Relaxed structures: V2O5

In V2O5, one V atom in 8 was replaced by Sb or Te. All runs used one cell of 28 atoms, in which the atoms and the lattice relaxed.

V2O5 (Pmmn), relaxed in optPBE-vdW (VASP):
{"group": "Pmmn", "origin": 2, "cell": {"a": 3.564, "b": 11.688, "c": 4.441}, "sites": [["O", "2a", 0.25, 0.25, 0.003], ["O", "4e", 0.25, 0.1054, 0.4717], ["O", "4e", 0.25, 0.5686, 0.9968], ["V", "4e", 0.25, 0.1023, 0.1113]]}

Sb substituting for V in V2O5 (Pmmn), 1 in 8, relaxed in r2SCAN (our DFT code) (doubtful):
28
Lattice="0.0196 4.3358 3.577 -0.0196 -4.3358 3.577 11.6337 0.0495 0" pbc="T T T"
O 9.489 -0.001 1.741
V 4.138 0.514 1.722
O 7.529 2.099 1.741
O 2.151 0.034 1.756
O 5.838 0.057 1.792
V 7.558 0.527 1.757
O 4.151 2.088 1.78
O 3.757 -4.244 3.541
O 1.647 -2.462 3.541
O 9.921 -1.991 3.541
Sb 1.79 -0.655 3.541
V 9.909 -0.42 3.541
O 3.739 -0.016 3.541
O 7.937 0.091 3.541
O 11.599 0.062 3.541
O 9.884 2.28 3.541
O 1.734 2.482 3.541
V 9.853 3.856 3.541
V 1.663 4.065 3.541
O 11.551 4.339 3.541
O 2.151 0.034 5.325
O 9.489 -0.001 5.34
O 5.838 0.057 5.289
V 7.558 0.527 5.324
O 4.151 2.088 5.301
O 7.529 2.099 5.34
V 4.138 0.514 5.359
O 7.894 0.063 7.118

Sb substituting for V in V2O5 (Pmmn), 1 in 8, relaxed in optPBE-vdW (VASP):
28
Lattice="0.0221 4.4299 3.6008 -0.0221 -4.4299 3.6008 11.7855 0.0566 0" pbc="T T T"
V 4.198 0.526 1.738
O 7.612 2.139 1.749
O 9.612 0.009 1.751
O 2.181 0.056 1.766
O 5.915 0.055 1.802
V 7.651 0.539 1.768
O 4.219 2.127 1.807
O 3.803 -4.327 3.564
O 1.629 -2.519 3.564
O 10.079 -2.019 3.564
Sb 1.806 -0.686 3.564
V 10.047 -0.42 3.564
O 3.798 -0.034 3.564
O 8.042 0.094 3.564
O 11.745 0.094 3.564
O 10.03 2.341 3.564
O 1.748 2.545 3.564
V 9.988 3.944 3.564
V 1.682 4.154 3.564
O 11.705 4.441 3.564
O 5.915 0.055 5.326
O 4.219 2.127 5.321
O 9.612 0.009 5.378
O 2.181 0.056 5.363
V 4.198 0.526 5.39
V 7.651 0.539 5.36
O 7.612 2.139 5.379
O 7.996 0.059 7.165

Sb substituting for V in V2O5 (Pmmn), 1 in 8, relaxed in r2SCAN+rVV10 (our DFT code):
28
Lattice="0.0196 4.1679 3.5794 -0.0196 -4.1679 3.5794 11.6885 0.0475 0" pbc="T T T"
O 2.171 0.026 1.738
O 9.536 0.009 1.738
V 4.163 0.486 1.715
O 5.867 0.059 1.811
V 7.592 0.497 1.761
O 3.792 -4.11 3.543
O 1.619 -2.372 3.543
O 9.996 -1.957 3.543
Sb 1.785 -0.564 3.543
V 9.961 -0.382 3.543
O 3.742 0.018 3.543
O 7.978 0.067 3.543
O 11.645 0.12 3.543
O 9.87 2.125 3.543
O 1.783 2.278 3.543
V 9.894 3.704 3.543
V 1.672 3.871 3.543
O 11.615 4.094 3.543
O 4.143 -2.104 5.324
O 7.554 -2.095 5.33
O 2.171 0.026 5.347
O 9.536 0.009 5.348
O 5.867 0.059 5.275
V 7.592 0.497 5.325
O 4.162 2.064 5.341
O 7.573 2.073 5.335
V 4.163 0.486 5.371
O 7.926 0.064 7.122

Sb substituting for V in V2O5 (Pmmn), 1 in 8, relaxed in HSE06 (our DFT code):
28
Lattice="0.0143 4.6049 3.5603 -0.0143 -4.6049 3.5603 11.4924 0.039 0" pbc="T T T"
O 5.762 0.019 1.746
O 9.367 -0.019 1.746
V 4.084 0.53 1.73
O 2.113 0.052 1.774
V 7.464 0.533 1.75
O 4.136 2.074 1.845
O 7.416 2.081 1.754
O 3.675 -4.456 3.524
O 11.376 -4.464 3.524
O 1.695 -2.544 3.524
O 9.755 -2.042 3.524
Sb 1.775 -0.743 3.524
V 9.767 -0.495 3.524
O 3.716 -0.08 3.524
O 11.448 -0.03 3.524
O 7.823 0.071 3.524
O 9.864 2.595 3.524
O 1.628 2.839 3.524
V 9.75 4.142 3.524
V 1.639 4.39 3.524
O 4.136 2.074 5.203
O 5.762 0.019 5.302
O 9.367 -0.019 5.303
O 2.113 0.052 5.274
V 4.084 0.53 5.318
V 7.464 0.533 5.298
O 7.416 2.081 5.294
O 7.817 0.071 7.084

Te substituting for V in V2O5 (Pmmn), 1 in 8, spin-polarized, relaxed in r2SCAN (our DFT code) (doubtful):
28
Lattice="0.02 4.2036 3.6134 -0.02 -4.2036 3.6134 11.6429 0.049 0" pbc="T T T"
V 4.153 0.471 1.717
O 2.127 0.012 1.773
O 9.498 0.022 1.775
O 5.835 0.051 1.802
V 7.589 0.507 1.769
O 4.144 2.048 1.754
O 7.543 2.081 1.774
O 7.879 -4.11 3.577
O 1.625 -2.241 3.577
O 9.976 -1.927 3.577
Te 1.759 -0.47 3.577
V 9.882 -0.357 3.577
O 3.703 0.004 3.577
O 7.923 0.065 3.577
O 11.62 0.177 3.577
O 1.808 2.195 3.577
O 9.833 2.159 3.577
V 9.881 3.739 3.577
V 1.704 3.785 3.577
O 11.596 4.106 3.577
O 2.127 0.012 5.38
O 9.498 0.022 5.378
O 5.835 0.051 5.351
V 4.153 0.471 5.436
V 7.589 0.507 5.384
O 4.144 2.048 5.399
O 7.543 2.081 5.379
O 3.756 0.04 7.19

Te substituting for V in V2O5 (Pmmn), 1 in 8, spin-polarized, relaxed in PBEsol (our DFT code):
28
Lattice="0.0177 4.1796 3.6099 -0.0177 -4.1796 3.6099 11.7069 0.0421 0" pbc="T T T"
O 2.177 0.022 1.717
V 4.171 0.462 1.721
O 9.545 -0.01 1.76
O 5.884 0.057 1.8
V 7.611 0.483 1.768
O 7.589 2.065 1.772
O 7.936 -4.103 3.573
O 1.603 -2.24 3.573
O 10.019 -1.974 3.573
Te 1.75 -0.454 3.573
V 9.916 -0.395 3.573
O 3.759 0.017 3.573
O 7.989 0.059 3.573
O 11.61 0.166 3.573
O 1.807 2.209 3.573
O 9.882 2.158 3.573
V 9.919 3.739 3.573
V 1.702 3.805 3.573
O 11.669 4.089 3.573
O 5.884 0.057 5.347
O 4.143 -2.134 5.355
O 2.177 0.022 5.429
O 9.545 -0.01 5.387
V 4.171 0.462 5.425
V 7.611 0.483 5.378
O 4.161 2.046 5.401
O 7.589 2.065 5.375
O 3.84 0.022 7.183

Te substituting for V in V2O5 (Pmmn), 1 in 8, spin-polarized, relaxed in optPBE-vdW (VASP):
28
Lattice="0.0194 4.3713 3.6287 -0.0194 -4.3713 3.6287 11.8417 0.0483 0" pbc="T T T"
O 2.211 0.031 1.716
V 4.229 0.497 1.74
O 5.955 0.05 1.808
O 9.649 -0.002 1.765
V 7.689 0.522 1.775
O 4.235 2.1 1.769
O 7.652 2.124 1.767
O 1.597 -2.325 3.592
O 10.14 -2.022 3.592
Te 1.756 -0.521 3.592
V 10.033 -0.422 3.592
O 3.827 0.004 3.592
O 8.079 0.079 3.592
O 11.727 0.168 3.592
O 10.028 2.307 3.592
O 1.798 2.364 3.592
V 10.044 3.908 3.592
V 1.716 3.974 3.592
O 11.8 4.315 3.592
O 5.955 0.05 5.375
O 9.649 -0.002 5.418
V 4.229 0.497 5.443
V 7.689 0.522 5.408
O 4.235 2.1 5.414
O 7.652 2.124 5.416
O 2.211 0.031 5.468
O 3.895 0.035 7.22
O 8.043 0.072 7.22

Te substituting for V in V2O5 (Pmmn), 1 in 8, spin-polarized, relaxed in r2SCAN+rVV10 (our DFT code):
28
Lattice="0.0114 3.9557 3.6206 -0.0114 -3.9557 3.6206 11.7834 0.0215 0" pbc="T T T"
V 4.22 0.384 1.717
O 2.163 0.006 1.753
O 5.912 0.028 1.809
O 9.607 0.016 1.79
V 7.682 0.427 1.783
O 7.643 2.006 1.853
O 7.99 -3.822 3.584
O 1.618 -2.075 3.584
O 10.123 -1.933 3.584
V 10.007 -0.352 3.584
Te 1.762 -0.288 3.584
O 3.743 0.007 3.584
O 8.012 -0.033 3.584
O 11.718 0.196 3.584
O 1.848 1.907 3.584
O 9.873 1.984 3.584
V 1.721 3.554 3.584
V 10.01 3.563 3.584
O 11.755 3.773 3.584
O 7.643 2.006 5.314
O 4.168 -1.985 5.36
O 2.163 0.006 5.415
O 5.912 0.028 5.358
O 9.607 0.016 5.377
V 7.682 0.427 5.384
O 4.179 1.97 5.428
V 4.22 0.384 5.45
O 3.805 -0.012 7.204

Te substituting for V in V2O5 (Pmmn), 1 in 8, spin-polarized, relaxed in HISS (our DFT code):
28
Lattice="0.0194 4.3507 3.5947 -0.0194 -4.3507 3.5947 11.4537 0.0498 0" pbc="T T T"
V 4.08 0.503 1.715
O 2.091 0.025 1.81
O 5.731 0.036 1.798
O 9.32 0.012 1.769
V 7.461 0.531 1.754
O 4.109 2.037 1.756
O 7.407 2.063 1.76
O 3.665 -4.279 3.558
O 7.737 -4.233 3.558
O 1.662 -2.257 3.558
O 9.764 -1.891 3.558
Te 1.747 -0.507 3.558
V 9.709 -0.364 3.558
O 3.651 0.011 3.558
O 7.789 0.097 3.558
O 11.444 0.122 3.558
O 1.767 2.318 3.558
O 9.709 2.319 3.558
V 1.74 3.879 3.558
V 9.743 3.869 3.558
O 11.338 4.302 3.558
O 2.091 0.025 5.306
O 5.731 0.036 5.318
O 9.32 0.012 5.347
V 4.08 0.503 5.402
V 7.461 0.531 5.363
O 4.109 2.037 5.36
O 7.407 2.063 5.356

Te substituting for V in V2O5 (Pmmn), 1 in 8, spin-polarized, relaxed in HSE06 (our DFT code) (doubtful: it relaxed to a cell whose proportions differ from the given one's by over 8%):
28
Lattice="0.0182 4.6107 3.5985 -0.0182 -4.6107 3.5985 11.4182 0.0498 0" pbc="T T T"
V 4.062 0.539 1.715
O 2.078 0.033 1.798
O 5.71 0.02 1.797
O 9.296 0.011 1.775
V 7.434 0.558 1.755
O 4.123 2.085 1.753
O 7.366 2.103 1.761
O 3.642 -4.523 3.562
O 7.714 -4.486 3.562
O 1.631 -2.298 3.562
O 9.767 -1.938 3.562
Te 1.732 -0.54 3.562
V 9.679 -0.397 3.562
O 3.64 0.03 3.562
O 7.758 0.102 3.562
O 11.396 0.166 3.562
O 1.77 2.499 3.562
O 9.684 2.547 3.562
V 1.735 4.064 3.562
V 9.712 4.107 3.562
O 11.33 4.547 3.562
O 2.078 0.033 5.326
O 5.71 0.02 5.327
O 9.296 0.011 5.349
V 4.062 0.539 5.409
V 7.434 0.558 5.368
O 4.123 2.085 5.371
O 7.366 2.103 5.362
